Relaxed structures: BiSbS3

Biaxial strain was applied to a sheet of BiSbS3 in its plane. Positive strain is tensile. Only the atoms relaxed in the strained cells.

A sheet of BiSbS3, +1.5% biaxial strain in its plane, relaxed in PBE (Quantum ESPRESSO):
5
Lattice="4.0517 0 0 -2.0259 3.5089 0 0 0 19.6095" pbc="T T F"
S 0 2.339 6.564
Bi 2.026 1.17 8.012
S 0 0 9.896
Sb 0 2.339 11.677
S 2.026 1.17 13.038

A sheet of BiSbS3, +3% biaxial strain in its plane, relaxed in PBE (Quantum ESPRESSO):
5
Lattice="4.1116 0 0 -2.0558 3.5607 0 0 0 19.6095" pbc="T T F"
S 0 2.374 6.618
Bi 2.056 1.187 8.033
S 0 0 9.894
Sb 0 2.374 11.656
S 2.056 1.187 12.985

A sheet of BiSbS3, +6% biaxial strain in its plane, relaxed in PBE (Quantum ESPRESSO):
5
Lattice="4.2313 0 0 -2.1157 3.6644 0 0 0 19.6095" pbc="T T F"
S 0 2.443 6.732
Bi 2.116 1.221 8.076
S 0 0 9.891
Sb 0 2.443 11.614
S 2.116 1.221 12.873
